Relaxed structures: Sr2PdO3

In Sr2PdO3, one O atom in 15 (next to 1 Pd) was replaced by N or F. All runs used one cell of 30 atoms, in which the atoms and the lattice relaxed.

N substituting for O (next to 1 Pd) in Sr2PdO3 (Immm), 1 in 15, spin-polarized, relaxed in r2SCAN (VASP):
30
Lattice="0 -4.018 -7.0801 -6.4262 2.0098 -5.3105 6.4262 2.0098 -5.3105" pbc="T T T"
O -2.054 0.001 -14.189
Pd 0 0.001 -14.186
O 2.052 0.002 -14.172
O -0.02 -2.011 -10.639
Sr -4.544 0.002 -10.628
O -2.061 0.004 -10.621
Pd -0.005 0.002 -10.609
O 2.051 -0.004 -10.612
Sr 4.535 0.058 -10.61
O 0.058 2.003 -10.611
Sr -1.894 -1.963 -8.865
Sr 1.894 -2.015 -8.858
Sr -1.894 1.965 -8.836
Sr 1.894 2.017 -8.843
O 0.058 -2.001 -7.09
Sr 4.535 -0.056 -7.092
Sr -4.544 -0.001 -7.073
O -2.061 -0.003 -7.08
Pd -0.005 0 -7.092
O 2.051 0.005 -7.089
O -0.02 2.012 -7.062
O -4.363 2.01 -5.311
Sr -1.897 2.01 -5.311
Sr 1.854 2.01 -5.311
N 4.432 2.01 -5.311
Pd 6.376 2.01 -5.311
O -0.001 -2.009 -3.54
O -2.054 0.001 -3.512
Pd 0 0 -3.515
O 2.052 0 -3.529

N substituting for O (next to 1 Pd) in Sr2PdO3 (Immm), 1 in 15, spin-polarized, relaxed in PBEsol (VASP):
30
Lattice="0 -3.9788 -7.0583 -6.3718 1.9886 -5.2933 6.3718 1.9886 -5.2933" pbc="T T T"
Pd -0.002 -0.003 -14.154
O -2.039 0.027 -14.142
O 2.033 -0.03 -14.14
O -0.102 -1.993 -10.643
Sr -4.493 0.01 -10.597
O -2.045 0.022 -10.579
Pd -0.006 -0.001 -10.56
O 2.037 -0.025 -10.575
Sr 4.505 0.046 -10.576
O 0.11 1.982 -10.572
Sr -1.886 -1.954 -8.835
Sr 1.88 -1.986 -8.841
O -6.274 -0.001 -8.822
Sr -1.886 1.953 -8.81
Sr 1.88 1.985 -8.804
O 0.11 -1.983 -7.073
O -2.045 -0.024 -7.066
Pd -0.006 -0.001 -7.085
O 2.037 0.023 -7.07
Sr 4.505 -0.047 -7.069
Sr -4.493 -0.012 -7.048
O -0.102 1.991 -7.002
O -4.343 1.989 -5.293
Sr -1.901 1.989 -5.293
Sr 1.833 1.989 -5.293
N 4.39 1.989 -5.293
Pd 6.311 1.989 -5.293
O -2.039 -0.029 -3.503
Pd -0.002 0.001 -3.491
O 2.033 0.029 -3.505

F substituting for O (next to 1 Pd) in Sr2PdO3 (Immm), 1 in 15, relaxed in r2SCAN (VASP):
30
Lattice="0 -4.0386 -7.0535 -6.4388 2.0205 -5.2908 6.4388 2.0205 -5.2908" pbc="T T T"
O -2.066 0.01 -14.159
Pd 0.009 0 -14.145
O 2.083 -0.012 -14.101
O -0.007 -2.017 -10.596
Sr -4.557 0.026 -10.579
O -2.068 0 -10.575
Pd 0.017 0.014 -10.57
O 2.093 0.012 -10.588
O -0.076 2.027 -10.574
Sr 4.562 0.094 -10.543
Sr -1.889 -1.951 -8.867
Sr 1.89 -2.008 -8.836
O -6.425 0.001 -8.817
Sr -1.889 1.953 -8.768
Sr 1.89 2.01 -8.799
O -0.076 -2.025 -7.061
Sr 4.562 -0.092 -7.092
Sr -4.557 -0.024 -7.056
O -2.068 0.002 -7.06
Pd 0.017 -0.012 -7.065
O 2.093 -0.009 -7.047
O -0.007 2.019 -7.039
Pd -6.334 2.021 -5.291
O -4.316 2.021 -5.291
Sr -1.871 2.021 -5.291
Sr 1.795 2.021 -5.291
F 4.29 2.021 -5.291
O -2.066 -0.008 -3.476
Pd 0.009 0.003 -3.49
O 2.083 0.014 -3.534

F substituting for O (next to 1 Pd) in Sr2PdO3 (Immm), 1 in 15, relaxed in PBEsol (VASP):
30
Lattice="0 -4.005 -7.0212 -6.3822 2.0027 -5.266 6.3822 2.0027 -5.266" pbc="T T T"
O -2.048 0.011 -14.095
Pd 0.01 -0.004 -14.089
O 2.065 -0.017 -14.041
O -0.014 -1.996 -10.564
Sr -4.516 0.027 -10.53
O -2.048 0.001 -10.522
Pd 0.021 0.018 -10.51
O 2.077 0.013 -10.535
Sr 4.524 0.095 -10.49
O -0.101 2.013 -10.526
Sr 1.875 -1.992 -8.798
Sr -1.874 -1.935 -8.831
O -6.353 0 -8.777
Sr 1.875 1.993 -8.755
Sr -1.874 1.936 -8.723
Sr 4.524 -0.094 -7.063
O -0.101 -2.012 -7.027
Sr -4.516 -0.027 -7.024
O -2.048 0 -7.031
Pd 0.021 -0.017 -7.043
O 2.077 -0.013 -7.019
O -0.014 1.997 -6.99
Pd -6.269 2.003 -5.266
O -4.271 2.003 -5.266
Sr -1.853 2.003 -5.266
Sr 1.779 2.003 -5.266
F 4.262 2.003 -5.266
O -2.048 -0.01 -3.458
Pd 0.01 0.004 -3.465
O 2.065 0.018 -3.513
